Relaxed structures: SnGe

In SnGe, every Sn atom was replaced by Si or Ta. Each began in the structure of SnGe, and the atoms and the lattice relaxed within its symmetry.

SiGe (Pm), relaxed in PBEsol (VASP):
{"group": "Pm", "cell": {"a": 6.784, "b": 3.92, "c": 9.593, "beta": 90.03}, "sites": [["Ge", "1a", 0.0016, 0, 0.5029], ["Ge", "1a", 0.3322, 0, 0.1648], ["Ge", "1a", 0.6623, 0, 0.8304], ["Ge", "1b", 0.4988, 0.5, 0.4988], ["Ge", "1b", 0.8338, 0.5, 0.1711], ["Ge", "1b", 0.8377, 0.5, 0.9158], ["Si", "1a", 0.0012, 0, 0.2529], ["Si", "1a", 0.3293, 0, 0.914], ["Si", "1a", 0.6661, 0, 0.5813], ["Si", "1b", 0.1677, 0.5, 0.5871], ["Si", "1b", 0.1709, 0.5, 0.8323], ["Si", "1b", 0.4982, 0.5, 0.2488]]}

TaGe (Pm), unstable to distortion according to a learned potential, relaxed in PBEsol (VASP):
{"group": "Pm", "cell": {"a": 7.992, "b": 2.854, "c": 9.39, "beta": 102.73}, "sites": [["Ge", "1a", 0.1165, 0, 0.0154], ["Ge", "1a", 0.4615, 0, 0.9906], ["Ge", "1a", 0.988, 0, 0.4798], ["Ge", "1b", 0.6089, 0.5, 0.4705], ["Ge", "1b", 0.7782, 0.5, 0.0153], ["Ge", "1b", 0.883, 0.5, 0.7406], ["Ta", "1a", 0.1824, 0, 0.7543], ["Ta", "1a", 0.3744, 0, 0.2601], ["Ta", "1a", 0.7188, 0, 0.2555], ["Ta", "1b", 0.0452, 0.5, 0.2434], ["Ta", "1b", 0.2895, 0.5, 0.5138], ["Ta", "1b", 0.5537, 0.5, 0.7607]]}
